Computed properties of ZrTiSn (I4/mmm)

The starting structure is a calculated one from the Alexandria database (agm002245096).

We optimised the atoms and lattice with plane-wave PBEsol, keeping the symmetry. We then ran the hybrid HSE06 on the result. For comparison we relaxed it with the machine-learned potential PET-OMat-S and r2SCAN.

Computing times, on virtual CPUs of a shared AMD EPYC server
Method | k-points | One run
PBEsol | 9×9×9 | 71 s on 1 CPU
r2SCAN | 9×9×9 | 57 s on 1 CPU
HISS | 9×9×9 | 53 s on 16 CPUs
HSE06 | 9×9×9 | 61 s on 16 CPUs
PET-OMat-S | n/a | under 1 s on 1 CPU
PBEsol+DMFT (w2dynamics) | 10×10×10 | not given
One run is the wall time to compute the 6-atom cell from scratch, at fixed geometry with those k-points, plus any analysis of its bands, orbitals and charges, which differs between methods. DMFT's k-points and times are for primitive cells, which can have fewer atoms, and one run covers its bands and all the iterations of its loop.

HSE06 tends to make a metal's bands too wide and its moments too large, so a GGA is often nearer to measurement. The density of states is a broadened average over interpolated bands, and can be 20% or more from the value at the Fermi level itself. The spins were started parallel, and another order may lie lower.

The crystal is tetragonal (I4/mmm). Its primitive cell in fractional coordinates:
a, b, c = 3.955, 3.955, 8.273 Å; α, β, γ = 103.83°, 76.17°, 90°
Ti 0.5 0 0
Ti 0 0.5 0
Zr 0.179 0.821 0.6421
Zr 0.821 0.179 0.3579
Sn 0.3684 0.6316 0.2631
Sn 0.6316 0.3684 0.7369

At 0 K, PBEsol finds no imaginary vibration at the zone centre.

Property | Method and value
Formation energy (eV/atom) | PBEsol gives −0.501, PET-OMat-S gives −0.453
Spin moment per atom (μB) | PBEsol gives 0.09, HSE06 gives 0.39, r2SCAN gives 0.38
Volume per atom (Å³) | PBEsol gives 20.30, PET-OMat-S gives 21.08
Bulk modulus (GPa) | PBEsol gives 117, PET-OMat-S gives 106
Density of states at E_F (states/eV per atom) | PBEsol gives 1.03, HSE06 gives 0.41, r2SCAN gives 0.58
Shear modulus (GPa) | PBEsol gives 48, PET-OMat-S gives 51
Highest phonon at Γ (cm⁻¹) | PBEsol gives 281, PET-OMat-S gives 268

It has no band gap in PBEsol, and the states at the Fermi level are mainly Ti d and Zr d. It has none in HISS or HSE06 either. With 12×12×12 k-points in place of 9×9×9, PBEsol gives a spin moment per atom of 0.00 μB. Dynamical mean-field theory (PBEsol+DMFT in w2dynamics; U = 3.7 eV and J = 0.57 eV on Ti d) describes the paramagnet at 600 K. Such results depend on U and J. The paramagnet is a Fermi liquid. It has a mass enhancement of 1.4 and no large unscreened d moment.